Relaxed structures: AuIn

Hydrostatic pressure was applied to AuIn. The atoms and the lattice relaxed at each pressure.

AuIn (Cmmm), at 1.5 GPa, relaxed in PBE (GPAW):
{"group": "Cmmm", "cell": {"a": 5.323, "b": 5.326, "c": 2.945}, "sites": [["Au", "2a", 0, 0, 0], ["In", "2c", 0, 0.5, 0.5]]}

AuIn (started in Cmmm), at 3 GPa, relaxed in PBE (GPAW):
{"group": "P4/mmm", "cell": {"a": 3.74, "c": 2.932}, "sites": [["Au", "1a", 0, 0, 0], ["In", "1d", 0.5, 0.5, 0.5]]}

AuIn (started in Cmmm), at 4.5 GPa, relaxed in PBE (GPAW):
{"group": "P4/mmm", "cell": {"a": 3.718, "c": 2.92}, "sites": [["Au", "1a", 0, 0, 0], ["In", "1d", 0.5, 0.5, 0.5]]}

AuIn (Cmmm), at 6 GPa, relaxed in PBE (GPAW):
{"group": "Cmmm", "cell": {"a": 5.227, "b": 5.229, "c": 2.91}, "sites": [["Au", "2a", 0, 0, 0], ["In", "2c", 0, 0.5, 0.5]]}
